Relaxed structures: W4S3Se5

Biaxial strain was applied to W4S3Se5 in the (0001) plane. Positive strain is tensile. The atoms and the rest of the lattice relaxed, so that the only stress is the imposed one.

W4S3Se5 (P3m1), -3% biaxial strain in the (0001) plane, relaxed in PBE+D3(BJ) (GPAW):
{"group": "P3m1", "cell": {"a": 3.132, "c": 25.313}, "sites": [["S", "1b", "1/3", "2/3", 0.3078], ["S", "1b", "1/3", "2/3", 0.812], ["S", "1c", "2/3", "1/3", 0.0599], ["Se", "1b", "1/3", "2/3", 0.4391], ["Se", "1b", "1/3", "2/3", 0.9434], ["Se", "1c", "2/3", "1/3", 0.1912], ["Se", "1c", "2/3", "1/3", 0.5581], ["Se", "1c", "2/3", "1/3", 0.6957], ["W", "1b", "1/3", "2/3", 0.122], ["W", "1b", "1/3", "2/3", 0.6268], ["W", "1c", "2/3", "1/3", 0.3699], ["W", "1c", "2/3", "1/3", 0.8742]]}

W4S3Se5 (P3m1), -1.5% biaxial strain in the (0001) plane, relaxed in PBE+D3(BJ) (GPAW):
{"group": "P3m1", "cell": {"a": 3.181, "c": 25.172}, "sites": [["S", "1b", "1/3", "2/3", 0.3082], ["S", "1b", "1/3", "2/3", 0.8124], ["S", "1c", "2/3", "1/3", 0.0602], ["Se", "1b", "1/3", "2/3", 0.4387], ["Se", "1b", "1/3", "2/3", 0.943], ["Se", "1c", "2/3", "1/3", 0.1908], ["Se", "1c", "2/3", "1/3", 0.5585], ["Se", "1c", "2/3", "1/3", 0.6954], ["W", "1b", "1/3", "2/3", 0.1219], ["W", "1b", "1/3", "2/3", 0.6269], ["W", "1c", "2/3", "1/3", 0.3699], ["W", "1c", "2/3", "1/3", 0.8742]]}

W4S3Se5 (P3m1), +1.5% biaxial strain in the (0001) plane, relaxed in PBE+D3(BJ) (GPAW):
{"group": "P3m1", "cell": {"a": 3.278, "c": 24.904}, "sites": [["S", "1b", "1/3", "2/3", 0.309], ["S", "1b", "1/3", "2/3", 0.8131], ["S", "1c", "2/3", "1/3", 0.061], ["Se", "1b", "1/3", "2/3", 0.4381], ["Se", "1b", "1/3", "2/3", 0.9422], ["Se", "1c", "2/3", "1/3", 0.1901], ["Se", "1c", "2/3", "1/3", 0.5592], ["Se", "1c", "2/3", "1/3", 0.6945], ["W", "1b", "1/3", "2/3", 0.122], ["W", "1b", "1/3", "2/3", 0.6268], ["W", "1c", "2/3", "1/3", 0.3699], ["W", "1c", "2/3", "1/3", 0.8741]]}

W4S3Se5 (P3m1), +3% biaxial strain in the (0001) plane, relaxed in PBE+D3(BJ) (GPAW):
{"group": "P3m1", "cell": {"a": 3.326, "c": 24.775}, "sites": [["S", "1b", "1/3", "2/3", 0.3094], ["S", "1b", "1/3", "2/3", 0.8134], ["S", "1c", "2/3", "1/3", 0.0614], ["Se", "1b", "1/3", "2/3", 0.4379], ["Se", "1b", "1/3", "2/3", 0.9418], ["Se", "1c", "2/3", "1/3", 0.1898], ["Se", "1c", "2/3", "1/3", 0.5595], ["Se", "1c", "2/3", "1/3", 0.6941], ["W", "1b", "1/3", "2/3", 0.122], ["W", "1b", "1/3", "2/3", 0.6267], ["W", "1c", "2/3", "1/3", 0.37], ["W", "1c", "2/3", "1/3", 0.874]]}

W4S3Se5 (P3m1), +3% biaxial strain in the (0001) plane, other dimensions held, relaxed in PBE+D3(BJ) (GPAW):
{"group": "P3m1", "cell": {"a": 3.326, "c": 25.035}, "sites": [["S", "1b", "1/3", "2/3", 0.31], ["S", "1b", "1/3", "2/3", 0.814], ["S", "1c", "2/3", "1/3", 0.062], ["Se", "1b", "1/3", "2/3", 0.4373], ["Se", "1b", "1/3", "2/3", 0.9412], ["Se", "1c", "2/3", "1/3", 0.1892], ["Se", "1c", "2/3", "1/3", 0.5601], ["Se", "1c", "2/3", "1/3", 0.6934], ["W", "1b", "1/3", "2/3", 0.122], ["W", "1b", "1/3", "2/3", 0.6267], ["W", "1c", "2/3", "1/3", 0.3701], ["W", "1c", "2/3", "1/3", 0.874]]}
